Relaxed structures: Al2SSe2

Biaxial strain was applied to Al2SSe2 in the (010) plane. Positive strain is tensile. Indices refer to the conventional cell of the ordered crystal (Cc). The atoms and the rest of the lattice relaxed, so that the only stress is the imposed one.

Al2SSe2 (Cc), relaxed in r2SCAN (our DFT code):
{"group": "Cc", "cell": {"a": 11.652, "b": 6.643, "c": 7.361, "beta": 121.21}, "sites": [["Al", "4a", 0.1561, 0.3962, 0.4941], ["Al", "4a", 0.4999, 0.4368, 0.5031], ["S", "4a", 0.1918, 0.0894, 0.6188], ["Se", "4a", 0.0249, 0.4157, 0.1088], ["Se", "4a", 0.3596, 0.4085, 0.1175]]}

Al2SSe2 (Cc), relaxed in LDA (VASP):
{"group": "Cc", "cell": {"a": 11.349, "b": 6.511, "c": 7.242, "beta": 121.34}, "sites": [["Al", "4a", 0.0011, 0.0656, 0.0047], ["Al", "4a", 0.1563, 0.3965, 0.4966], ["S", "4a", 0.2002, 0.0827, 0.6199], ["Se", "4a", 0.0162, 0.4227, 0.1074], ["Se", "4a", 0.3585, 0.3942, 0.1138]]}

Al2SSe2 (Cc), relaxed in r2SCAN+D3(BJ) (our DFT code):
{"group": "Cc", "cell": {"a": 11.518, "b": 6.589, "c": 7.316, "beta": 121.27}, "sites": [["Al", "4a", 0.0003, 0.0645, 0.0035], ["Al", "4a", 0.156, 0.3961, 0.4949], ["S", "4a", 0.1949, 0.0867, 0.6189], ["Se", "4a", 0.0219, 0.4182, 0.1086], ["Se", "4a", 0.3593, 0.404, 0.1164]]}

Al2SSe2 (Cc), -2% biaxial strain in the (010) plane, relaxed in r2SCAN (our DFT code):
{"group": "Cc", "cell": {"a": 11.419, "b": 6.722, "c": 7.214, "beta": 121.21}, "sites": [["Al", "4a", 0.3448, 0.1043, 0.0041], ["Al", "4a", 0.4977, 0.4355, 0.4955], ["S", "4a", 0.3042, 0.4078, 0.8777], ["Se", "4a", 0.1414, 0.0945, 0.3861], ["Se", "4a", 0.4795, 0.0868, 0.3942]]}

Al2SSe2 (Cc), -2% biaxial strain in the (010) plane, relaxed in PBEsol (our DFT code):
{"group": "Cc", "cell": {"a": 11.277, "b": 6.657, "c": 7.149, "beta": 121.22}, "sites": [["Al", "4a", 0.3442, 0.1038, 0.002], ["Al", "4a", 0.4969, 0.4344, 0.4936], ["S", "4a", 0.2987, 0.4124, 0.8779], ["Se", "4a", 0.1424, 0.105, 0.3888], ["Se", "4a", 0.4856, 0.0821, 0.3953]]}

Al2SSe2 (Cc), -2% biaxial strain in the (010) plane, relaxed in LDA (VASP):
{"group": "Cc", "cell": {"a": 11.122, "b": 6.592, "c": 7.097, "beta": 121.34}, "sites": [["Al", "4a", 0.3444, 0.1038, 0.001], ["Al", "4a", 0.4965, 0.4329, 0.4935], ["S", "4a", 0.296, 0.4144, 0.8778], ["Se", "4a", 0.1425, 0.1086, 0.39], ["Se", "4a", 0.4882, 0.08, 0.3953]]}

Al2SSe2 (Cc), -1% biaxial strain in the (010) plane, relaxed in r2SCAN (our DFT code):
{"group": "Cc", "cell": {"a": 11.536, "b": 6.681, "c": 7.288, "beta": 121.21}, "sites": [["Al", "4a", 0.3444, 0.104, 0.005], ["Al", "4a", 0.4989, 0.4361, 0.4961], ["S", "4a", 0.3062, 0.4092, 0.8796], ["Se", "4a", 0.1409, 0.0931, 0.3842], ["Se", "4a", 0.4774, 0.0855, 0.3927]]}

Al2SSe2 (Cc), -1% biaxial strain in the (010) plane, relaxed in PBEsol (our DFT code):
{"group": "Cc", "cell": {"a": 11.392, "b": 6.617, "c": 7.222, "beta": 121.22}, "sites": [["Al", "4a", 0.3438, 0.1037, 0.0032], ["Al", "4a", 0.4981, 0.4352, 0.4945], ["S", "4a", 0.3007, 0.4138, 0.8789], ["Se", "4a", 0.1418, 0.1035, 0.387], ["Se", "4a", 0.4833, 0.0808, 0.394]]}

Al2SSe2 (Cc), -1% biaxial strain in the (010) plane, relaxed in LDA (VASP):
{"group": "Cc", "cell": {"a": 11.236, "b": 6.551, "c": 7.17, "beta": 121.34}, "sites": [["Al", "4a", 0.3441, 0.1037, 0.0022], ["Al", "4a", 0.4977, 0.4336, 0.4944], ["S", "4a", 0.2979, 0.4159, 0.8789], ["Se", "4a", 0.142, 0.1073, 0.3881], ["Se", "4a", 0.486, 0.0786, 0.3939]]}

Al2SSe2 (Cc), +1% biaxial strain in the (010) plane, relaxed in r2SCAN (our DFT code):
{"group": "Cc", "cell": {"a": 11.769, "b": 6.606, "c": 7.435, "beta": 121.21}, "sites": [["Al", "4a", 0.1566, 0.3966, 0.4934], ["Al", "4a", 0.4987, 0.4373, 0.5027], ["S", "4a", 0.1898, 0.088, 0.6166], ["Se", "4a", 0.0271, 0.4168, 0.1104], ["Se", "4a", 0.3601, 0.4102, 0.1194]]}

Al2SSe2 (Cc), +1% biaxial strain in the (010) plane, relaxed in PBEsol (our DFT code):
{"group": "Cc", "cell": {"a": 11.622, "b": 6.543, "c": 7.368, "beta": 121.22}, "sites": [["Al", "4a", 0.157, 0.3967, 0.4947], ["Al", "4a", 0.4996, 0.4366, 0.504], ["S", "4a", 0.1952, 0.0836, 0.618], ["Se", "4a", 0.0214, 0.4215, 0.1088], ["Se", "4a", 0.3592, 0.3997, 0.1169]]}

Al2SSe2 (Cc), +1% biaxial strain in the (010) plane, relaxed in LDA (VASP):
{"group": "Cc", "cell": {"a": 11.463, "b": 6.474, "c": 7.314, "beta": 121.34}, "sites": [["Al", "4a", 0.1567, 0.3968, 0.4955], ["Al", "4a", 0.4999, 0.4351, 0.5041], ["S", "4a", 0.1981, 0.0812, 0.6184], ["Se", "4a", 0.0185, 0.4239, 0.1087], ["Se", "4a", 0.359, 0.3958, 0.1157]]}

Al2SSe2 (Cc), +2% biaxial strain in the (010) plane, relaxed in r2SCAN (our DFT code):
{"group": "Cc", "cell": {"a": 11.885, "b": 6.572, "c": 7.509, "beta": 121.21}, "sites": [["Al", "4a", 0.157, 0.3968, 0.4927], ["Al", "4a", 0.4976, 0.4379, 0.5023], ["S", "4a", 0.1877, 0.0866, 0.6143], ["Se", "4a", 0.0294, 0.4178, 0.1119], ["Se", "4a", 0.3606, 0.4122, 0.1212]]}

Al2SSe2 (Cc), +2% biaxial strain in the (010) plane, relaxed in PBEsol (our DFT code):
{"group": "Cc", "cell": {"a": 11.737, "b": 6.508, "c": 7.441, "beta": 121.22}, "sites": [["Al", "4a", 0.1574, 0.397, 0.4938], ["Al", "4a", 0.4984, 0.4372, 0.5035], ["S", "4a", 0.193, 0.0822, 0.6159], ["Se", "4a", 0.0238, 0.4226, 0.1103], ["Se", "4a", 0.3597, 0.4015, 0.1188]]}

Al2SSe2 (Cc), +2% biaxial strain in the (010) plane, relaxed in LDA (VASP):
{"group": "Cc", "cell": {"a": 11.576, "b": 6.437, "c": 7.387, "beta": 121.34}, "sites": [["Al", "4a", 0.1571, 0.397, 0.4946], ["Al", "4a", 0.4988, 0.4358, 0.5036], ["S", "4a", 0.196, 0.0796, 0.6164], ["Se", "4a", 0.0209, 0.4252, 0.1102], ["Se", "4a", 0.3595, 0.3974, 0.1177]]}

Al2SSe2 (Cc), +2% biaxial strain in the (010) plane, relaxed in r2SCAN+D3(BJ) (our DFT code):
{"group": "Cc", "cell": {"a": 11.747, "b": 6.516, "c": 7.463, "beta": 121.27}, "sites": [["Al", "4a", 0.1569, 0.3967, 0.4934], ["Al", "4a", 0.4981, 0.4366, 0.5026], ["S", "4a", 0.1908, 0.0838, 0.6149], ["Se", "4a", 0.0263, 0.4206, 0.1115], ["Se", "4a", 0.3603, 0.4075, 0.1201]]}

Al2SSe2 (Cc), +2% biaxial strain in the (010) plane, other dimensions held, relaxed in r2SCAN (our DFT code):
{"group": "Cc", "cell": {"a": 11.885, "b": 6.643, "c": 7.509, "beta": 121.21}, "sites": [["Al", "4a", 0.1566, 0.3969, 0.4923], ["Al", "4a", 0.4981, 0.4386, 0.5023], ["S", "4a", 0.187, 0.0903, 0.6156], ["Se", "4a", 0.03, 0.4146, 0.1111], ["Se", "4a", 0.3606, 0.4142, 0.1211]]}

Al2SSe2 (Cc), +2% biaxial strain in the (010) plane, other dimensions held, relaxed in PBEsol (our DFT code):
{"group": "Cc", "cell": {"a": 11.737, "b": 6.579, "c": 7.441, "beta": 121.22}, "sites": [["Al", "4a", 0.157, 0.3971, 0.4935], ["Al", "4a", 0.4989, 0.4379, 0.5036], ["S", "4a", 0.1924, 0.0858, 0.617], ["Se", "4a", 0.0243, 0.4194, 0.1095], ["Se", "4a", 0.3597, 0.4037, 0.1187]]}

Al2SSe2 (Cc), +2% biaxial strain in the (010) plane, other dimensions held, relaxed in LDA (VASP):
{"group": "Cc", "cell": {"a": 11.576, "b": 6.511, "c": 7.387, "beta": 121.34}, "sites": [["Al", "4a", 0.1567, 0.3971, 0.4944], ["Al", "4a", 0.4993, 0.4363, 0.5038], ["S", "4a", 0.1954, 0.0833, 0.6173], ["Se", "4a", 0.0214, 0.4219, 0.1094], ["Se", "4a", 0.3595, 0.3996, 0.1176]]}
